Magnetic moments of Ca2IrMnO6 (P21/c)

The starting structure is Materials Project mp-39440.

VASP relaxed the atoms and the lattice in PBE+U, with PBE PAW potentials (O, Ca_pv, Mn_pv, Ir), a 520 eV cutoff, Gaussian smearing of 0.05 eV, U = 3.9 eV on Mn d and 5×4×3 k-points along the computed cell's own vectors. r2SCAN was run once at that geometry, with no U, from the same starting spins. The spins are collinear and spin–orbit coupling is left out, so no moment has an orbital part. An atom's moment is the part within a sphere round it, so the atoms' moments needn't add up to the cell's. In a test, such moments on V to Ni lay typically 0.2 to 0.4 μB from measured ordered moments. In a test, a search of spin orders like the one below ended with antiparallel spins for three in four known antiferromagnets, and with parallel ones for seven in eight ferromagnets.

Computing times, on virtual CPUs of a shared server
Method | k-points | Work | Runs | Total CPU time
PBE+U (VASP) | 5×4×3 | 1 cell of 20 atoms, relaxed | 5 | 9.9 h
r2SCAN (VASP) | 5×4×3 | 1 cell of 20 atoms, fixed geometry | 1 | 78 min
A total includes any relaxation, mostly from another method's geometry, and further runs for band edges, spin states, other properties or references, whose cells and meshes can differ.

In a metal, r2SCAN tends to overstate moments. The PBE+U formation energy is against the pure elements, each relaxed by the same method but with no U on Mn. It includes the fitted corrections of Wang et al. (2021) that the Materials Project uses: −0.687 eV for each O and −1.668 eV for each Mn. In a test on known compounds, such values lay typically 0.05 eV per atom from measured enthalpies, and over 0.18 in one case of ten. It doesn't show whether the crystal is stable against other compounds.

The crystal is monoclinic (P21/c). Its 20-atom cell in fractional coordinates:
a, b, c = 5.453, 5.689, 9.338 Å; α, β, γ = 90°, 125.2°, 90°
O 0.8488 0.9653 0.2486
O 0.2576 0.6918 0.5507
O 0.6359 0.7075 0.9472
O 0.3641 0.2075 0.5528
O 0.7424 0.1918 0.9493
O 0.1512 0.4653 0.2514
O 0.8488 0.5347 0.7486
O 0.2576 0.8082 0.0507
O 0.6359 0.7925 0.4472
O 0.7424 0.3083 0.4493
O 0.3641 0.2925 0.0528
O 0.1512 0.0347 0.7514
Ca 0.2646 0.4388 0.7505
Ca 0.7354 0.9388 0.7495
Ca 0.2646 0.0612 0.2505
Ca 0.7354 0.5612 0.2495
Mn 0 0 0.5
Mn 0 0.5 0
Ir 0.5 0 0
Ir 0.5 0.5 0.5

Spin moments in μB, in the same order of atoms:
PBE+U: −0.14 −0.16 −0.13 −0.13 −0.16 −0.14 −0.14 −0.16 −0.13 −0.16 −0.13 −0.14 −0.02 −0.02 −0.02 −0.02 4.11 4.11 −1.14 −1.14
r2SCAN: −0.02 −0.01 −0.03 −0.03 −0.01 −0.02 −0.02 −0.01 −0.03 −0.01 −0.03 −0.02 −0.01 −0.01 −0.01 −0.01 3.70 3.70 −0.19 −0.19

Net spin moment of the 20-atom cell: PBE+U gives 4.02 μB, r2SCAN gives 6.93 μB
Formation energy: PBE+U gives −2.330 eV/atom
Volume: PBE+U gives 11.84 Å³ per atom

In PBE+U the state given has antiparallel spins that don't cancel, and no gap or one of under 0.1 eV. Its spins started with sizes of 5 μB on Mn and 1 μB on Ir. The crystal was first relaxed from a start with parallel spins, and two other patterns of signs were then tried at that geometry. The first state is the one given. The nearest other had antiparallel spins that cancel, and lay 90 meV per atom of Ir or Mn above it. An order that wasn't tried may lie lower. The relaxation kept the symmetry of the atoms and their starting spins. Any distortions of under 0.02 Å were then averaged out. r2SCAN reached another spin state than PBE+U did.